Relaxed structures: Ti2CSb

In Ti2CSb, one C atom in 7 was replaced by B or N. All runs used one cell of 28 atoms, in which the atoms and the lattice relaxed.

Ti2CSb (R-3m), relaxed in r2SCAN+SOC (our DFT code):
{"group": "R-3m", "cell": {"a": 3.235, "c": 20.119}, "sites": [["C", "3a", 0, 0, 0], ["Sb", "3b", 0, 0, 0.5], ["Ti", "6c", 0, 0, 0.2807]]}

Ti2CSb (R-3m), relaxed in HSE06 (our DFT code):
{"group": "R-3m", "cell": {"a": 3.208, "c": 20.121}, "sites": [["C", "3a", 0, 0, 0], ["Sb", "3b", 0, 0, 0.5], ["Ti", "6c", 0, 0, 0.281]]}

Ti2CSb (R-3m), relaxed in HSEsol (our DFT code):
{"group": "R-3m", "cell": {"a": 3.186, "c": 19.949}, "sites": [["C", "3a", 0, 0, 0], ["Sb", "3b", 0, 0, 0.5], ["Ti", "6c", 0, 0, 0.2807]]}

B substituting for C in Ti2CSb (R-3m), 1 in 7, relaxed in r2SCAN (our DFT code):
{"group": "R-3", "cell": {"a": 8.582, "c": 20.172}, "sites": [["B", "3a", 0, 0, 0], ["C", "18f", 0.0468, 0.2368, 0.6666], ["Sb", "3b", 0, 0, 0.5], ["Sb", "18f", 0.0505, 0.2375, 0.1664], ["Ti", "6c", 0, 0, 0.2808], ["Ti", "18f", 0.047, 0.2385, 0.386], ["Ti", "18f", 0.0488, 0.2441, 0.9462]]}

B substituting for C in Ti2CSb (R-3m), 1 in 7, relaxed in PBEsol (Quantum ESPRESSO):
{"group": "R-3", "cell": {"a": 8.488, "c": 20.094}, "sites": [["B", "3a", 0, 0, 0], ["C", "18f", 0.0468, 0.2368, 0.6666], ["Sb", "3b", 0, 0, 0.5], ["Sb", "18f", 0.0502, 0.2376, 0.1662], ["Ti", "6c", 0, 0, 0.2806], ["Ti", "18f", 0.047, 0.2384, 0.3862], ["Ti", "18f", 0.0489, 0.2446, 0.946]]}

B substituting for C in Ti2CSb (R-3m), 1 in 7, relaxed in r2SCAN+SOC (our DFT code):
{"group": "R-3", "cell": {"a": 8.583, "c": 20.167}, "sites": [["B", "3a", 0, 0, 0], ["C", "18f", 0.0468, 0.2368, 0.6666], ["Sb", "3b", 0, 0, 0.5], ["Sb", "18f", 0.0505, 0.2375, 0.1664], ["Ti", "6c", 0, 0, 0.2808], ["Ti", "18f", 0.047, 0.2385, 0.386], ["Ti", "18f", 0.0488, 0.244, 0.9462]]}

B substituting for C in Ti2CSb (R-3m), 1 in 7, relaxed in HSE06 (our DFT code):
{"group": "R-3", "cell": {"a": 8.517, "c": 20.142}, "sites": [["B", "3a", 0, 0, 0], ["C", "18f", 0.0468, 0.81, 0.6665], ["Sb", "3b", 0, 0, 0.5], ["Sb", "18f", 0.051, 0.8138, 0.1663], ["Ti", "6c", 0, 0, 0.2813], ["Ti", "18f", 0.0468, 0.8082, 0.3857], ["Ti", "18f", 0.0488, 0.8045, 0.9464]]}

B substituting for C in Ti2CSb (R-3m), 1 in 7, relaxed in HSEsol (our DFT code):
{"group": "R-3", "cell": {"a": 8.456, "c": 19.967}, "sites": [["B", "3a", 0, 0, 0], ["C", "18f", 0.0468, 0.81, 0.6665], ["Sb", "3b", 0, 0, 0.5], ["Sb", "18f", 0.0509, 0.8137, 0.1663], ["Ti", "6c", 0, 0, 0.2809], ["Ti", "18f", 0.0468, 0.8082, 0.3861], ["Ti", "18f", 0.0489, 0.8044, 0.9461]]}

N substituting for C in Ti2CSb (R-3m), 1 in 7, relaxed in r2SCAN (our DFT code):
{"group": "R-3", "cell": {"a": 8.55, "c": 20.073}, "sites": [["C", "18f", 0.0479, 0.8092, 0.6666], ["N", "3a", 0, 0, 0], ["Sb", "3b", 0, 0, 0.5], ["Sb", "18f", 0.0463, 0.8084, 0.1669], ["Ti", "6c", 0, 0, 0.2806], ["Ti", "18f", 0.0477, 0.8112, 0.9481], ["Ti", "18f", 0.048, 0.8103, 0.3861]]}

N substituting for C in Ti2CSb (R-3m), 1 in 7, relaxed in PBEsol (Quantum ESPRESSO):
{"group": "R-3", "cell": {"a": 8.452, "c": 20.026}, "sites": [["C", "18f", 0.0479, 0.2388, 0.6666], ["N", "3a", 0, 0, 0], ["Sb", "3b", 0, 0, 0.5], ["Sb", "18f", 0.0465, 0.238, 0.1669], ["Ti", "6c", 0, 0, 0.2805], ["Ti", "18f", 0.0475, 0.2359, 0.9479], ["Ti", "18f", 0.048, 0.2379, 0.3861]]}

N substituting for C in Ti2CSb (R-3m), 1 in 7, relaxed in r2SCAN+SOC (our DFT code):
{"group": "R-3", "cell": {"a": 8.553, "c": 20.061}, "sites": [["C", "18f", 0.0479, 0.2387, 0.6666], ["N", "3a", 0, 0, 0], ["Sb", "3b", 0, 0, 0.5], ["Sb", "18f", 0.0463, 0.2379, 0.1668], ["Ti", "6c", 0, 0, 0.2806], ["Ti", "18f", 0.0477, 0.2365, 0.9481], ["Ti", "18f", 0.048, 0.2378, 0.3861]]}

N substituting for C in Ti2CSb (R-3m), 1 in 7, relaxed in HSE06 (our DFT code):
{"group": "R-3", "cell": {"a": 8.479, "c": 20.089}, "sites": [["C", "18f", 0.0478, 0.8092, 0.6666], ["N", "3a", 0, 0, 0], ["Sb", "3b", 0, 0, 0.5], ["Sb", "18f", 0.0462, 0.8083, 0.1669], ["Ti", "6c", 0, 0, 0.2809], ["Ti", "18f", 0.0479, 0.8115, 0.9486], ["Ti", "18f", 0.0482, 0.8105, 0.3857]]}

N substituting for C in Ti2CSb (R-3m), 1 in 7, relaxed in HSEsol (our DFT code):
{"group": "R-3", "cell": {"a": 8.418, "c": 19.919}, "sites": [["C", "18f", 0.0479, 0.8091, 0.6666], ["N", "3a", 0, 0, 0], ["Sb", "3b", 0, 0, 0.5], ["Sb", "18f", 0.0461, 0.8082, 0.167], ["Ti", "6c", 0, 0, 0.2806], ["Ti", "18f", 0.0478, 0.8118, 0.9483], ["Ti", "18f", 0.0482, 0.8105, 0.386]]}
